Relaxed structures: Ag2O

In Ag2O, every Ag atom was replaced by Li, Na, In or Hg. Each began in the structure of Ag2O, and the atoms and the lattice relaxed within its symmetry.

Ag2O (Pn-3m), relaxed in LDA (VASP):
{"group": "Pn-3m", "origin": 2, "cell": {"a": 4.639}, "sites": [["Ag", "4c", 0, 0, 0.5], ["O", "2a", 0.25, 0.25, 0.25]]}

Ag2O (Pn-3m), relaxed in PBE (CP2K):
{"group": "Pn-3m", "origin": 2, "cell": {"a": 4.838}, "sites": [["Ag", "4c", 0, 0, 0.5], ["O", "2a", 0.25, 0.25, 0.25]]}

Li2O (Pn-3m), unstable to distortion according to a learned potential, relaxed in LDA (VASP):
{"group": "Pn-3m", "origin": 2, "cell": {"a": 4.079}, "sites": [["Li", "4c", 0, 0, 0.5], ["O", "2a", 0.25, 0.25, 0.25]]}

Li2O (Pn-3m), unstable to distortion according to a learned potential, relaxed in PBE (CP2K):
{"group": "Pn-3m", "origin": 2, "cell": {"a": 4.2}, "sites": [["Li", "4c", 0, 0, 0.5], ["O", "2a", 0.25, 0.25, 0.25]]}

Na2O (Pn-3m), unstable to distortion according to a learned potential, relaxed in LDA (VASP):
{"group": "Pn-3m", "origin": 2, "cell": {"a": 4.914}, "sites": [["Na", "4c", 0, 0, 0.5], ["O", "2a", 0.25, 0.25, 0.25]]}

In2O (Pn-3m), unstable to distortion according to a learned potential, relaxed in LDA (VASP):
{"group": "Pn-3m", "origin": 2, "cell": {"a": 4.972}, "sites": [["In", "4c", 0, 0, 0.5], ["O", "2a", 0.25, 0.25, 0.25]]}

In2O (Pn-3m), unstable to distortion according to a learned potential, relaxed in PBE (CP2K):
{"group": "Pn-3m", "origin": 2, "cell": {"a": 5.168}, "sites": [["In", "4c", 0, 0, 0.5], ["O", "2a", 0.25, 0.25, 0.25]]}

Hg2O (Pn-3m), unstable to distortion according to a learned potential, relaxed in LDA (VASP):
{"group": "Pn-3m", "origin": 2, "cell": {"a": 5.077}, "sites": [["Hg", "4c", 0, 0, 0.5], ["O", "2a", 0.25, 0.25, 0.25]]}

Hg2O (Pn-3m), unstable to distortion according to a learned potential, relaxed in PBE (CP2K):
{"group": "Pn-3m", "origin": 2, "cell": {"a": 5.305}, "sites": [["Hg", "4c", 0, 0, 0.5], ["O", "2a", 0.25, 0.25, 0.25]]}

Na2O (Pn-3m), held on the lattice of Ag2O, relaxed in LDA (VASP):
{"group": "Pn-3m", "origin": 2, "cell": {"a": 4.64}, "sites": [["Na", "4c", 0, 0, 0.5], ["O", "2a", 0.25, 0.25, 0.25]]}

Na2O (Pn-3m), held on the lattice of Ag2O, relaxed in PBE (CP2K):
{"group": "Pn-3m", "origin": 2, "cell": {"a": 4.838}, "sites": [["Na", "4c", 0, 0, 0.5], ["O", "2a", 0.25, 0.25, 0.25]]}
